Relaxed structures: Zn3InAlO6

One point defect at a time was put into Zn3InAlO6: Zn vacancy (site 2 of 3); O interstitial. The perfect cell has 33 atoms. Its lattice was held, and the atoms relaxed.

A neutral Zn vacancy (site 2 of 3) in Zn3InAlO6 (R3m), 33-atom cell, spin-polarized, relaxed in PBEsol (VASP):
32
Lattice="4.8799 -2.8174 0 4.8799 2.8174 0 -1.6266 0.9391 13.791" pbc="T T T"
O 3.253 -1.878 1.018
O 1.627 0.939 1.018
O 4.88 0.939 0.957
Zn 3.254 -1.879 2.932
Zn 1.628 0.939 2.932
O 2.99 -0.154 3.704
O 6.771 -0.153 3.704
O 0.001 0.305 3.704
Zn 0 0.001 5.592
Zn 3.253 -0.001 5.592
Zn 6.506 0 5.592
O 4.879 0.94 6.225
O 1.627 0.94 6.267
O 8.133 0.938 6.267
O 3.26 0.002 8.124
O 6.498 0.005 8.124
Al 1.627 0.94 8.136
Al 4.879 0.94 8.133
Al 8.133 0.938 8.136
O 4.881 2.81 8.124
O 1.632 0.942 10.005
O 4.875 0.942 10.009
O 8.133 0.933 10.005
Zn 0.006 0.002 10.663
Zn 3.254 -0.006 10.663
Zn 6.499 0.004 10.664
O 0.033 0.02 12.596
O 3.253 -0.038 12.596
O 6.474 0.019 12.596
In 1.647 0.951 13.723
In 4.859 0.951 13.722
In 3.253 3.733 13.723
